Relaxed structures: MgZnSe2

One point defect at a time was put into MgZnSe2: Mg vacancy; Zn interstitial; H interstitial. The perfect cell has 36 atoms. Its lattice was held, and the atoms relaxed.

A neutral Mg vacancy in MgZnSe2 (P3m1), 36-atom cell, spin-polarized, relaxed in PBEsol (VASP):
{"group": "R3m", "cell": {"a": 12.261, "c": 20.139}, "sites": [["Mg", "3a", 0, 0, 0.1671], ["Mg", "3a", 0, 0, 0.5003], ["Mg", "18c", 0.0084, 0.3405, 0.5], ["Se", "3a", 0, 0, 0.0392], ["Se", "3a", 0, 0, 0.3713], ["Se", "3a", 0, 0, 0.7098], ["Se", "9b", 0.1978, 0.0989, 0.8761], ["Se", "9b", 0.2211, 0.4421, 0.21], ["Se", "9b", 0.2218, 0.4437, 0.8786], ["Se", "18c", 0.0005, 0.3321, 0.7038], ["Zn", "9b", 0.2137, 0.1069, 0.6652], ["Zn", "9b", 0.2209, 0.1105, 0.9954], ["Zn", "9b", 0.2216, 0.4432, 0.9999]]}

A neutral Zn interstitial in MgZnSe2 (P3m1), 36-atom cell, relaxed in PBEsol (VASP):
{"group": "R3m", "cell": {"a": 12.261, "c": 20.139}, "sites": [["Mg", "9b", 0.2168, 0.1084, 0.6122], ["Mg", "9b", 0.221, 0.1105, 0.278], ["Mg", "9b", 0.222, 0.4439, 0.6098], ["Se", "9b", 0.1065, 0.5533, 0.326], ["Se", "9b", 0.1088, 0.5544, 0.9884], ["Se", "9b", 0.1108, 0.2215, 0.9866], ["Se", "9b", 0.2179, 0.4358, 0.1465], ["Se", "9b", 0.2199, 0.11, 0.1501], ["Se", "9b", 0.2221, 0.4442, 0.4824], ["Zn", "3a", 0, 0, 0.5379], ["Zn", "9b", 0.1073, 0.2146, 0.1071], ["Zn", "9b", 0.1084, 0.5542, 0.4462], ["Zn", "9b", 0.1086, 0.5543, 0.1089]]}

A neutral H interstitial in MgZnSe2 (P3m1), 36-atom cell, spin-polarized, relaxed in PBEsol (VASP):
{"group": "R3m", "cell": {"a": 12.261, "c": 20.139}, "sites": [["H", "3a", 0, 0, 0.5876], ["Mg", "9b", 0.2123, 0.1061, 0.6073], ["Mg", "9b", 0.2208, 0.1104, 0.9425], ["Mg", "9b", 0.2209, 0.1104, 0.2765], ["Se", "9b", 0.1054, 0.5527, 0.9854], ["Se", "9b", 0.1074, 0.5537, 0.3237], ["Se", "9b", 0.1105, 0.5553, 0.6544], ["Se", "9b", 0.2214, 0.1107, 0.148], ["Se", "9b", 0.2216, 0.1108, 0.479], ["Se", "9b", 0.2216, 0.4432, 0.4814], ["Zn", "9b", 0.111, 0.2221, 0.4399], ["Zn", "9b", 0.1111, 0.2222, 0.7784], ["Zn", "9b", 0.1111, 0.2222, 0.109]]}
